Relaxed structures: CdSn2CuO4

In CdSn2CuO4 at 6 GPa, every Sn atom was replaced by Mg, Ge or Pb. Each began in the structure of CdSn2CuO4, and the atoms and the lattice relaxed at 6 GPa within its symmetry.

CdSn2CuO4 (Pmm2), at 6 GPa, relaxed in PBE+D3(BJ) (GPAW):
{"group": "Pmm2", "cell": {"a": 5.452, "b": 5.453, "c": 3.788}, "sites": [["Cd", "1d", 0.5, 0.5, 0.2797], ["Cu", "1c", 0.5, 0, 0.866], ["O", "4i", 0.2487, 0.2464, 0.9716], ["Sn", "1a", 0, 0, 0.2539], ["Sn", "1b", 0, 0.5, 0.7141]]}

CdMg2CuO4 (Pmm2), at 6 GPa, relaxed in PBE+D3(BJ) (GPAW):
{"group": "Pmm2", "cell": {"a": 5.371, "b": 5.393, "c": 2.878}, "sites": [["Cd", "1d", 0.5, 0.5, 0.6204], ["Cu", "1b", 0, 0.5, 0.1005], ["Mg", "1a", 0, 0, 0.6875], ["Mg", "1c", 0.5, 0, 0.2942], ["O", "4i", 0.2431, 0.2349, 0.0744]]}

CdGe2CuO4 (Pmm2), at 6 GPa, relaxed in PBE+D3(BJ) (GPAW):
{"group": "Pmm2", "cell": {"a": 5.374, "b": 5.505, "c": 3.196}, "sites": [["Cd", "1d", 0.5, 0.5, 0.6231], ["Cu", "1b", 0, 0.5, 0.1384], ["Ge", "1a", 0, 0, 0.7821], ["Ge", "1c", 0.5, 0, 0.2599], ["O", "4i", 0.253, 0.2473, 0.0491]]}

CdGe2CuO4 (Pmm2), at 6 GPa, relaxed in LDA (SIESTA):
{"group": "Pmm2", "cell": {"a": 5.34, "b": 5.474, "c": 3.091}, "sites": [["Cd", "1d", 0.5, 0.5, 0.6127], ["Cu", "1b", 0, 0.5, 0.1413], ["Ge", "1a", 0, 0, 0.7672], ["Ge", "1c", 0.5, 0, 0.27], ["O", "4i", 0.2523, 0.2529, 0.0522]]}

CdPb2CuO4 (Pmm2), at 6 GPa, spin-polarized, relaxed in PBE+D3(BJ) (GPAW):
{"group": "Pmm2", "cell": {"a": 5.763, "b": 5.771, "c": 3.421}, "sites": [["Cd", "1d", 0.5, 0.5, 0.2705], ["Cu", "1c", 0.5, 0, 0.911], ["O", "4i", 0.2658, 0.2436, 0.9613], ["Pb", "1a", 0, 0, 0.3017], ["Pb", "1b", 0, 0.5, 0.6717]]}

CdPb2CuO4 (Pmm2), at 6 GPa, spin-polarized, relaxed in LDA (SIESTA) (doubtful):
{"group": "Pmm2", "cell": {"a": 5.683, "b": 5.774, "c": 3.24}, "sites": [["Cd", "1d", 0.5, 0.5, 0.6622], ["Cu", "1b", 0, 0.5, 0.0967], ["O", "4i", 0.2465, 0.2757, 0.0505], ["Pb", "1a", 0, 0, 0.6965], ["Pb", "1c", 0.5, 0, 0.3427]]}
